Hexagonal KSnP from first principles

This crystal was built from KZnP (P63/mmc) by replacing Zn by Sn.

VASP relaxed the cell in r2SCAN, with PBE PAW potentials (P, K_sv, Sn_d), a 500 eV cutoff, Gaussian smearing of 0.1 eV. A copy was also relaxed with PBEsol (Quantum ESPRESSO), the machine-learned potential PET-OMAD-S and PBEsol+D3 (GPAW).

Computing times, on virtual CPUs of a shared Intel Xeon server
Method | k-points | One run
r2SCAN (VASP) | 10×10×4 | not given
r2SCAN (GPAW) | 10×10×4 | 4.2 min on 6 CPUs
PBEsol (Quantum ESPRESSO) | 10×10×4 | not given
PBEsol+D3 (GPAW) | 10×10×4 | 2.6 min on 2 CPUs
rSCAN (GPAW) | 10×10×4 | 9.9 min on 2 CPUs
HSE06 (VASP) | 6×6×2 | not given
PET-OMAD-S | n/a | under 1 s on 1 CPU
One run is the wall time to compute the 6-atom cell from scratch, at fixed geometry with those k-points, plus any analysis of its bands, orbitals and charges, which differs between methods.

A machine-learned potential finds that this structure, once disturbed, distorts and gains at least 171 meV per atom. The formation energy's elemental references include orthorhombic P. The density of states is a broadened average over interpolated bands, and can be 20% or more from the value at the Fermi level itself.

Property | Method and value
Formation energy (eV/atom) | r2SCAN gives −0.118, PBEsol gives −0.094, PET-OMAD-S gives −0.121, PBEsol+D3 gives −0.105
Volume per atom (Å³) | r2SCAN gives 31.60, PBEsol gives 30.54, PET-OMAD-S gives 30.55, PBEsol+D3 gives 29.79
Density of states at E_F (states/eV per atom) | r2SCAN gives 0.55, PBEsol gives 0.54, PBEsol+D3 gives 0.54

It has no band gap in r2SCAN, and the states at the Fermi level are mainly Sn p and P p.

At 0 K, PET-OMAD-S finds it unstable against strain.

data_KSnP
_symmetry_space_group_name_H-M 'P63/mmc'
_symmetry_Int_Tables_number 194
_cell_length_a 4.63
_cell_length_b 4.63
_cell_length_c 10.212
_cell_angle_alpha 90
_cell_angle_beta 90
_cell_angle_gamma 120
loop_
_atom_site_label
_atom_site_fract_x
_atom_site_fract_y
_atom_site_fract_z
P1 0.3333 0.6667 0.25
K1 0 0 0
Sn1 0.6667 0.3333 0.25